Relaxed structures: HfFe2

The amount of Zr in HfFe2 was varied, by putting it in place of one Hf atom in cells of 24 and 12 atoms. In each cell the atoms and the lattice relaxed.

Zr substituting for Hf in HfFe2 (Fd-3m), 12.5% Zr, spin-polarized, relaxed in PBE (VASP):
{"group": "P-43m", "cell": {"a": 6.985}, "sites": [["Fe", "4e", 0.1249, 0.1249, 0.8751], ["Fe", "12i", 0.1239, 0.3745, 0.6255], ["Hf", "3d", 0, 0, 0.5], ["Hf", "4e", 0.2498, 0.2498, 0.2498], ["Zr", "1b", 0.5, 0.5, 0.5]]}

Zr substituting for Hf in HfFe2 (Fd-3m), 25% Zr, spin-polarized, relaxed in PBE (VASP):
{"group": "P-4m2", "cell": {"a": 4.94, "c": 6.995}, "sites": [["Fe", "4j", 0, 0.2508, 0.1238], ["Fe", "4k", 0.2513, 0.5, 0.374], ["Hf", "1b", 0.5, 0.5, 0], ["Hf", "2g", 0, 0.5, 0.7503], ["Zr", "1d", 0, 0, 0.5]]}
